Computed properties of MgZrPtPd (F-43m)

The starting structure is a calculated one from the Open Quantum Materials Database.

r2SCAN: meta-GGA DFT (our DFT code), gave the structure
HSE06: hybrid DFT (our DFT code), at the r2SCAN geometry
PBEsol: plane-wave DFT (our DFT code), relaxed for itself
PET-OMAD-S: machine-learned potential, relaxed for itself

Computing times, on virtual CPUs of a shared AMD EPYC server
Method | k-points | One run
r2SCAN (our DFT code) | 11×11×11 | 31 s on 1 CPU
r2SCAN (VASP) | 11×11×11 | not given
PBEsol (our DFT code) | 11×11×11 | 21 s on 1 CPU
rMS-RPBEl (VASP) | 11×11×11 | not given
r2SCAN+D3(BJ)+SOC (our DFT code) | 11×11×11 | 76 s on 1 CPU
HSE06 (our DFT code) | 10×10×10 | 1.8 min on 8 CPUs
PET-OMAD-S | n/a | under 1 s on 1 CPU
One run is the wall time to compute the 4-atom cell from scratch, at fixed geometry with those k-points, plus any analysis of its bands, orbitals and charges, which differs between methods.

The Fermi velocity is from interpolated bands, which at times puts it 10 to 20% too low. HSE06 tends to make a metal's bands too wide and its moments too large, so a GGA is often nearer to measurement. The density of states is a broadened average over interpolated bands, and can be 20% or more from the value at the Fermi level itself.

The crystal is cubic (F-43m). Its primitive cell in extended XYZ format, in Å:
4
Lattice="0 3.2553 3.2553 3.2553 0 3.2553 3.2553 3.2553 0" pbc="T T T"
Mg 0 0 0
Zr 3.255 3.255 3.255
Pd 4.883 4.883 4.883
Pt 1.628 1.628 1.628

At 0 K, PBEsol finds no imaginary vibration at the zone centre.

Property | r2SCAN | HSE06 | PBEsol | PET-OMAD-S
Formation energy (eV/atom) | −0.903 | n/a | −0.843 | −0.855
Volume per atom (Å³) | 17.25 | n/a | 16.94 | 16.90
Bulk modulus (GPa) | n/a | n/a | 151 | 141
Density of states at E_F (states/eV per atom) | 0.58 | 0.50 | 0.62 | n/a
Shear modulus (GPa) | n/a | n/a | 39 | 38
Debye temperature from elasticity (K) | n/a | n/a | 255 | 252
Highest phonon at Γ (cm⁻¹) | n/a | n/a | 271 | 268
Mean Fermi velocity (10⁵ m/s) | 5.8 | 6.4 | 5.4 | n/a

It has no band gap in r2SCAN. It has none in HSE06 either.